TaTiO6 (Fm-3m)

TaTiO6 was modelled from TaWO6 (Fm-3m) by replacing W by Ti.

The geometry is from r2SCAN (our DFT code, 500 eV cutoff) under symmetry constraints. Values from the hybrid HSE06 (our DFT code), PBEsol (our DFT code) and the machine-learned potential CHGNet 0.3.0 follow a separate relaxation.

Computing times, on virtual CPUs of a shared AMD EPYC server
Method | k-points | One run
r2SCAN (our DFT code) | 9×9×9 | 46 s on 1 CPU
r2SCAN (VASP) | 9×9×9 | not given
PBEsol (our DFT code) | 9×9×9 | 24 s on 1 CPU
r2SCAN-L (VASP) | 9×9×9 | not given
r2SCAN+SOC (VASP) | 9×9×9 | not given
r2SCAN (our DFT code, second run) | 9×9×9 | 29 s on 1 CPU
HSE06 (our DFT code) | 7×7×7 | 30 s on 8 CPUs
CHGNet 0.3.0 | n/a | under 1 s on 1 CPU
One run is the wall time to compute the 8-atom cell from scratch, at fixed geometry with those k-points, plus any analysis of its bands, orbitals and charges, which differs between methods.

HSE06 tends to make a metal's bands too wide and its moments too large, so a GGA is often nearer to measurement. The density of states is a broadened average over interpolated bands, and can be 20% or more from the value at the Fermi level itself. The spins were started parallel, and another order may lie lower. A review of the runs doubts the spin moment per atom and density of states from r2SCAN-L (VASP) and vdW-DF-cx (SIESTA), as a missing or small moment may come from starting with too little spin, or none. A review of the runs doubts the spin moment per atom and density of states from r2SCAN-L (VASP), as the run may have ended in a false, metastable or unconverged electronic or spin state.

{"space_group": "Fm-3m (No. 225)", "abc_angstrom": [7.778, 7.778, 7.778], "angles": [90, 90, 90], "sites": [["O", "24e", 0, 0, 0.2524], ["Ta", "4a", 0, 0, 0], ["Ti", "4b", 0, 0, 0.5]]}

Formation energy (eV/atom): r2SCAN gives −2.089, HSE06 gives −1.838, PBEsol gives −1.967
Spin moment per atom (μB): r2SCAN gives 0.38, HSE06 gives 0.38, PBEsol gives 0.37
Volume per atom (Å³): r2SCAN gives 14.70, HSE06 gives 14.60, PBEsol gives 14.64, CHGNet 0.3.0 gives 15.08
Bulk modulus (GPa): CHGNet 0.3.0 gives 149
Density of states at E_F (states/eV per atom): r2SCAN gives 0.62, HSE06 gives 0.38, PBEsol gives 0.73
Highest phonon at Γ (cm⁻¹): HSE06 gives 909, PBEsol gives 877, CHGNet 0.3.0 gives 818

It has no band gap in r2SCAN, and the states at the Fermi level are mainly O p. It has none in HSE06 either. In VASP, r2SCAN converged to another spin state. r2SCAN-L in the program VASP disagrees on the spin moment per atom, giving 0.00 μB. Local-orbital vdW-DF-cx in the program SIESTA disagrees on the spin moment per atom, giving 0.00 μB.

At 0 K, PBEsol finds almost no stiffness against one strain.